Computed properties of Co2PtCu (Cm)

This crystal was built from Co2AgCu (Cm; itself made from Cu by substitution) by replacing Ag by Pt.

The geometry is from PBEsol (GPAW, 650 eV cutoff) under symmetry constraints. Single-point runs followed with r2SCAN (our DFT code). Values from the machine-learned potential MACE-MPA-0 follow a separate relaxation.

Computing times, on virtual CPUs of a shared Intel Xeon (Granite Rapids) server
Method | k-points | One run
PBEsol (GPAW) | 15×15×8 | 7.1 min on 8 CPUs
r2SCAN (our DFT code) | 15×15×8 | not given
MACE-MPA-0 | n/a | under 1 s on 1 CPU
One run is the wall time to compute the 4-atom cell from scratch, at fixed geometry with those k-points, plus any analysis of its bands, orbitals and charges, which differs between methods.

The Fermi velocity is from interpolated bands, which at times puts it 10 to 20% too low. The density of states is a broadened average over interpolated bands, and can be 20% or more from the value at the Fermi level itself. The spins were started parallel, and another order may lie lower.

The crystal is monoclinic (Cm). Its primitive cell in extended XYZ format, in Å:
4
Lattice="4.2256 -1.3056 -0.0358 4.2256 1.3056 -0.0358 -0.8074 0 4.3736" pbc="T T T"
Co 3.799 0 2.079
Co 6.167 0 1.072
Cu 0.018 0 0.039
Pt 1.482 0 3.263

At 0 K, MACE-MPA-0 finds no imaginary vibration in a supercell of 32 atoms. In PBEsol it is unstable against its elements.

Formation energy (eV/atom): PBEsol gives 0.034, MACE-MPA-0 gives 0.007
Spin moment per atom (μB): PBEsol gives 0.91, r2SCAN gives 1.04
Volume per atom (Å³): PBEsol gives 12.05, MACE-MPA-0 gives 12.60
Bulk modulus (GPa): MACE-MPA-0 gives 192
Density of states at E_F (states/eV per atom): PBEsol gives 1.12, r2SCAN gives 0.73
Mean Fermi velocity (10⁵ m/s): PBEsol gives 2.6, r2SCAN gives 3.3

It has no band gap in PBEsol, and the states at the Fermi level are mainly Co d.